Relaxed structures: Ti3Mo5

In Ti3Mo5, a fraction x of the Ti atoms was replaced by Nb. Every composition used one cell of 8 atoms with 3 of these sites, and the atoms and the lattice relaxed.

Ti3Mo5 (Im-3m), relaxed in SCAN+rVV10 (VASP):
{"group": "Im-3m", "cell": {"a": 6.274}, "sites": [["Mo", "2a", 0, 0, 0], ["Mo", "8c", 0.25, 0.25, 0.25], ["Ti", "6b", 0, 0, 0.5]]}

Ti2NbMo5 (I4/mmm), relaxed in PBEsol (VASP):
{"group": "I4/mmm", "cell": {"a": 6.28, "c": 6.288}, "sites": [["Mo", "2a", 0, 0, 0], ["Mo", "8f", 0.25, 0.25, 0.25], ["Nb", "2b", 0, 0, 0.5], ["Ti", "4c", 0, 0.5, 0]]}

Ti2NbMo5 (I4/mmm), relaxed in SCAN+rVV10 (VASP):
{"group": "I4/mmm", "cell": {"a": 6.304, "c": 6.317}, "sites": [["Mo", "2a", 0, 0, 0], ["Mo", "8f", 0.25, 0.25, 0.25], ["Nb", "2b", 0, 0, 0.5], ["Ti", "4c", 0, 0.5, 0]]}

TiNb2Mo5 (I4/mmm), relaxed in SCAN+rVV10 (VASP):
{"group": "I4/mmm", "cell": {"a": 6.344, "c": 6.345}, "sites": [["Mo", "2a", 0, 0, 0], ["Mo", "8f", 0.25, 0.25, 0.25], ["Nb", "4c", 0, 0.5, 0], ["Ti", "2b", 0, 0, 0.5]]}

Nb3Mo5 (Im-3m), relaxed in PBEsol (VASP):
{"group": "Im-3m", "cell": {"a": 6.352}, "sites": [["Mo", "2a", 0, 0, 0], ["Mo", "8c", 0.25, 0.25, 0.25], ["Nb", "6b", 0, 0, 0.5]]}

Nb3Mo5 (Im-3m), relaxed in SCAN+rVV10 (VASP):
{"group": "Im-3m", "cell": {"a": 6.379}, "sites": [["Mo", "2a", 0, 0, 0], ["Mo", "8c", 0.25, 0.25, 0.25], ["Nb", "6b", 0, 0, 0.5]]}
